Relaxed structures: SiO2

One point defect at a time was put into SiO2: Si vacancy; O interstitial. The perfect cell has 27 atoms. Its lattice was held, and the atoms relaxed.

A neutral Si vacancy in SiO2 (P3221), 27-atom cell, spin-polarized, relaxed in LDA:
26
Lattice="2.4329 4.2138 -5.3651 2.4329 -4.2138 -5.3651 -4.8657 0 -5.3651" pbc="T T T"
Si 2.414 0.009 -12.387
O -1.563 -0.69 -11.752
O 1.619 1.113 -11.546
Si -1.321 -2.036 -10.914
O 0.069 -1.843 -10.134
O -2.574 -2.367 -9.855
O -2.067 2.416 -9.914
O 0.456 1.857 -9.302
Si 1.16 -2.212 -9.016
O 2.805 0.554 -8.754
Si -1.048 2 -8.742
O 0.726 -3.579 -8.304
O -1.536 0.582 -8.163
O -3.319 -1.392 -7.983
O 1.145 -1.041 -7.894
O -1.05 3.099 -7.557
Si 2.215 0.042 -7.326
Si -2.565 -0.15 -7.17
O -3.637 0.922 -6.576
O 1.438 1.099 -6.422
O 1.097 3.611 -6.055
O -1.728 -0.725 -5.917
Si 1.386 2.238 -5.291
Si -0.963 -1.918 -5.111
O 0.476 -1.187 -4.67
O 0.197 1.854 -4.272

A neutral O interstitial in SiO2 (P3221), 27-atom cell, relaxed in LDA:
28
Lattice="2.4329 4.2138 -5.3651 2.4329 -4.2138 -5.3651 -4.8657 0 -5.3651" pbc="T T T"
Si 2.281 -0.03 -12.549
O 1.386 1.112 -11.86
O -1.766 -0.608 -11.3
Si -1.002 -1.97 -10.947
O -1.907 -3.111 -10.173
O 0.328 -1.633 -10.12
O -2.092 2.396 -10.138
O 0.411 1.827 -9.558
Si -1.08 1.925 -8.979
O -2.116 -2.399 -8.93
Si 1.223 -2.194 -8.902
O -1.478 0.437 -8.482
O 2.895 0.685 -8.22
O -1.082 3.009 -7.775
O -3.653 -1.007 -7.653
O 1.147 -1.186 -7.646
Si -2.461 0.021 -7.274
Si 2.068 -0.025 -7.031
O -3.175 1.412 -6.915
O 1.114 1.055 -6.341
O -1.596 -0.568 -6.05
O 0.831 3.618 -6.041
Si -1.058 -1.936 -5.393
Si 1.262 2.27 -5.292
O 0.41 -1.702 -4.745
O 0.31 1.936 -4.041
Si 1.129 -2.178 -3.387
O -1.712 0.577 -3.037
